Relaxed structures: TlIn3SbBi3

The amount of Zn in TlIn3SbBi3 was varied, by putting it in place of one In atom (4-fold site) in cells of 32 and 16 atoms. In each cell the atoms and the lattice relaxed.

Zn substituting for In (4-fold site) in TlIn3SbBi3 (Amm2), 8.33% Zn, relaxed in PBE:
{"group": "Imm2", "cell": {"a": 9.961, "b": 19.837, "c": 9.903}, "sites": [["Bi", "4c", 0.2084, 0, 0.9492], ["Bi", "4c", 0.2233, 0.5, 0.9567], ["Bi", "4d", 0, 0.1163, 0.5501], ["Bi", "4d", 0, 0.3743, 0.5458], ["Bi", "8e", 0.2206, 0.2507, 0.9535], ["In", "2b", 0, 0.5, 0.7337], ["In", "4d", 0, 0.2466, 0.7283], ["In", "8e", 0.2479, 0.1232, 0.7476], ["In", "8e", 0.2498, 0.3752, 0.7471], ["Sb", "4d", 0, 0.1267, 0.0466], ["Sb", "4d", 0, 0.3749, 0.0489], ["Tl", "2a", 0, 0, 0.2644], ["Tl", "2b", 0, 0.5, 0.2767], ["Tl", "4d", 0, 0.2498, 0.2724], ["Zn", "2a", 0, 0, 0.737]]}

Zn substituting for In (4-fold site) in TlIn3SbBi3 (Amm2), 16.7% Zn, relaxed in PBE:
16
Lattice="4.9386 -4.9048 5.0131 -4.9386 4.9048 5.0131 -4.9386 -4.9048 5.0131" pbc="T T T"
In 0.052 -2.413 2.518
In -2.469 0 2.869
Bi -2.469 -2.914 5.516
Bi 2.469 -2.75 5.479
Tl -2.469 0 7.101
In -0.052 -7.318 7.531
In -4.886 -2.492 7.531
In -0.052 -2.492 7.531
Zn -2.469 -4.905 7.672
Bi -4.723 -4.905 9.544
Bi -0.216 -4.905 9.544
Sb -4.813 0 9.521
Sb -0.126 0 9.521
Bi -2.469 -2.154 10.492
Bi -7.408 -1.991 10.529
Tl -2.469 -4.905 12.431
